Computed properties of Nb4CoIr3 (Pm)

Nb4CoIr3 was derived from NbCo (Pnma) by replacing 75% of the Co by Ir in an ordered pattern.

Method
VASP relaxed the cell in r2SCAN, with PBE PAW potentials (Co, Nb_sv, Ir), a 450 eV cutoff, Gaussian smearing of 0.1 eV. A copy was also relaxed with PBEsol (VASP) and the machine-learned potential MACE-MPA-0.

Computing times, on virtual CPUs of a shared AMD EPYC server
Method | k-points | One run
r2SCAN (VASP) | 7×10×8 | not given
PBEsol (VASP) | 7×10×8 | not given
MACE-MPA-0 | n/a | under 1 s on 1 CPU
PBEsol+DMFT (w2dynamics) | 8×6×6 | 23 min on 16 CPUs
One run is the wall time to compute the 8-atom cell from scratch, at fixed geometry with those k-points, plus any analysis of its bands, orbitals and charges, which differs between methods. DMFT's k-points and times are for primitive cells, which can have fewer atoms, and one run covers its bands and all the iterations of its loop.

The cell's proportions changed by 22% as it relaxed. The properties listed below are for a state with no moment on Co. The density of states is a broadened average over interpolated bands, and can be 20% or more from the value at the Fermi level itself.

Properties
Formation energy (eV/atom): r2SCAN gives −0.443, PBEsol gives −0.414, MACE-MPA-0 gives −0.367
Volume per atom (Å³): r2SCAN gives 15.79, PBEsol gives 15.39, MACE-MPA-0 gives 15.85
Bulk modulus (GPa): MACE-MPA-0 gives 227
Density of states within 0.4 eV of E_F (states/eV per atom): r2SCAN gives 0.65, PBEsol gives 0.76

It has no band gap in r2SCAN, and the states at the Fermi level are mainly Nb d, Co d and Ir d. Dynamical mean-field theory (PBEsol+DMFT in w2dynamics; U = 7.3 eV and J = 0.88 eV on Co d; U = 3 eV and J = 0.48 eV on Nb d) describes the paramagnet at 600 K. Such results depend on U and J. The paramagnet is a Fermi liquid. It has a mass enhancement of 1.2 and no large unscreened d moment.

Stability
At 0 K, MACE-MPA-0 finds no imaginary vibration in a supercell of 64 atoms.

Structure
The crystal is monoclinic (Pm). Its primitive cell in POSCAR format:
Nb4CoIr3
1.0
5.2667 0 -0.0369
0 4.4103 0
-0.0321 0 5.4403
Co Ir Nb
1 3 4
Direct
0.0726 0.25 0.6393
0.9319 0.75 0.369
0.4211 0.75 0.1409
0.5727 0.25 0.8582
0.1402 0.25 0.1035
0.8565 0.75 0.878
0.348 0.75 0.6257
0.6569 0.25 0.3853